Relaxed structures: Hf5TiC6

One point defect at a time was put into Hf5TiC6: C vacancy (site 2 of 3); C vacancy (site 3 of 3); B interstitial. The perfect cell has 36 atoms. Its lattice was held, and the atoms relaxed.

A neutral C vacancy (site 2 of 3) in Hf5TiC6 (P-3m1), 36-atom cell, relaxed in r2SCAN:
{"group": "P31m", "cell": {"a": 5.629, "c": 15.891}, "sites": [["C", "1a", 0, 0, 0.4153], ["C", "2b", "1/3", "2/3", 0.4154], ["C", "2b", "1/3", "2/3", 0.9226], ["C", "3c", 0, 0.3334, 0.0751], ["C", "3c", 0, 0.3335, 0.5851], ["C", "3c", 0, 0.6651, 0.7556], ["C", "3c", 0, 0.6663, 0.2456], ["Hf", "1a", 0, 0, 0.1609], ["Hf", "1a", 0, 0, 0.6684], ["Hf", "2b", "1/3", "2/3", 0.1653], ["Hf", "2b", "1/3", "2/3", 0.6661], ["Hf", "3c", 0, 0.3328, 0.3316], ["Hf", "3c", 0, 0.3468, 0.8348], ["Hf", "3c", 0, 0.6668, 0.4993], ["Ti", "3c", 0, 0.6371, 0.0039]]}

A neutral C vacancy (site 2 of 3) in Hf5TiC6 (P-3m1), 36-atom cell, relaxed in PBEsol:
{"group": "P31m", "cell": {"a": 5.589, "c": 15.767}, "sites": [["C", "1a", 0, 0, 0.4153], ["C", "2b", "1/3", "2/3", 0.4154], ["C", "2b", "1/3", "2/3", 0.9229], ["C", "3c", 0, 0.3332, 0.0749], ["C", "3c", 0, 0.3336, 0.585], ["C", "3c", 0, 0.6649, 0.7556], ["C", "3c", 0, 0.6663, 0.2456], ["Hf", "1a", 0, 0, 0.1608], ["Hf", "1a", 0, 0, 0.6687], ["Hf", "2b", "1/3", "2/3", 0.1646], ["Hf", "2b", "1/3", "2/3", 0.6666], ["Hf", "3c", 0, 0.3329, 0.3313], ["Hf", "3c", 0, 0.3458, 0.8353], ["Hf", "3c", 0, 0.6669, 0.4994], ["Ti", "3c", 0, 0.6393, 0.0037]]}

A neutral C vacancy (site 3 of 3) in Hf5TiC6 (P-3m1), 36-atom cell, relaxed in r2SCAN:
{"group": "P31m", "cell": {"a": 5.629, "c": 15.891}, "sites": [["C", "1a", 0, 0, 0.9232], ["C", "2b", "1/3", "2/3", 0.4153], ["C", "2b", "1/3", "2/3", 0.9231], ["C", "3c", 0, 0.3336, 0.0775], ["C", "3c", 0, 0.3345, 0.5829], ["C", "3c", 0, 0.6655, 0.2478], ["C", "3c", 0, 0.6663, 0.7535], ["Hf", "1a", 0, 0, 0.1601], ["Hf", "1a", 0, 0, 0.6704], ["Hf", "2b", "1/3", "2/3", 0.1577], ["Hf", "2b", "1/3", "2/3", 0.6728], ["Hf", "3c", 0, 0.3331, 0.8398], ["Hf", "3c", 0, 0.3474, 0.3266], ["Hf", "3c", 0, 0.6524, 0.5038], ["Ti", "3c", 0, 0.6671, 0.9993]]}

A neutral C vacancy (site 3 of 3) in Hf5TiC6 (P-3m1), 36-atom cell, relaxed in PBEsol:
{"group": "P31m", "cell": {"a": 5.589, "c": 15.767}, "sites": [["C", "1a", 0, 0, 0.9237], ["C", "2b", "1/3", "2/3", 0.4153], ["C", "2b", "1/3", "2/3", 0.9236], ["C", "3c", 0, 0.3337, 0.0768], ["C", "3c", 0, 0.3348, 0.5832], ["C", "3c", 0, 0.6653, 0.2473], ["C", "3c", 0, 0.6663, 0.754], ["Hf", "1a", 0, 0, 0.16], ["Hf", "1a", 0, 0, 0.6703], ["Hf", "2b", "1/3", "2/3", 0.1579], ["Hf", "2b", "1/3", "2/3", 0.6725], ["Hf", "3c", 0, 0.3331, 0.8399], ["Hf", "3c", 0, 0.3462, 0.3268], ["Hf", "3c", 0, 0.6537, 0.5035], ["Ti", "3c", 0, 0.6671, 0.9994]]}

A neutral B interstitial in Hf5TiC6 (P-3m1), 36-atom cell, relaxed in r2SCAN:
{"group": "P31m", "cell": {"a": 5.629, "c": 15.891}, "sites": [["B", "1a", 0, 0, 0.9736], ["C", "1a", 0, 0, 0.072], ["C", "1a", 0, 0, 0.5847], ["C", "2b", "1/3", "2/3", 0.0797], ["C", "2b", "1/3", "2/3", 0.5847], ["C", "3c", 0, 0.334, 0.2465], ["C", "3c", 0, 0.337, 0.7542], ["C", "3c", 0, 0.6664, 0.4157], ["C", "3c", 0, 0.693, 0.9273], ["Hf", "1a", 0, 0, 0.3326], ["Hf", "1a", 0, 0, 0.8292], ["Hf", "2b", "1/3", "2/3", 0.3327], ["Hf", "2b", "1/3", "2/3", 0.8369], ["Hf", "3c", 0, 0.3334, 0.5], ["Hf", "3c", 0, 0.6659, 0.6673], ["Hf", "3c", 0, 0.6698, 0.1652], ["Ti", "3c", 0, 0.3811, 0.0038]]}

A neutral B interstitial in Hf5TiC6 (P-3m1), 36-atom cell, relaxed in PBEsol:
{"group": "P31m", "cell": {"a": 5.589, "c": 15.767}, "sites": [["B", "1a", 0, 0, 0.9723], ["C", "1a", 0, 0, 0.072], ["C", "1a", 0, 0, 0.5845], ["C", "2b", "1/3", "2/3", 0.0799], ["C", "2b", "1/3", "2/3", 0.5846], ["C", "3c", 0, 0.3342, 0.2468], ["C", "3c", 0, 0.3372, 0.7539], ["C", "3c", 0, 0.6664, 0.4158], ["C", "3c", 0, 0.6947, 0.9275], ["Hf", "1a", 0, 0, 0.3323], ["Hf", "1a", 0, 0, 0.8286], ["Hf", "2b", "1/3", "2/3", 0.3324], ["Hf", "2b", "1/3", "2/3", 0.8378], ["Hf", "3c", 0, 0.3334, 0.5], ["Hf", "3c", 0, 0.6658, 0.6675], ["Hf", "3c", 0, 0.6698, 0.1649], ["Ti", "3c", 0, 0.3794, 0.0039]]}
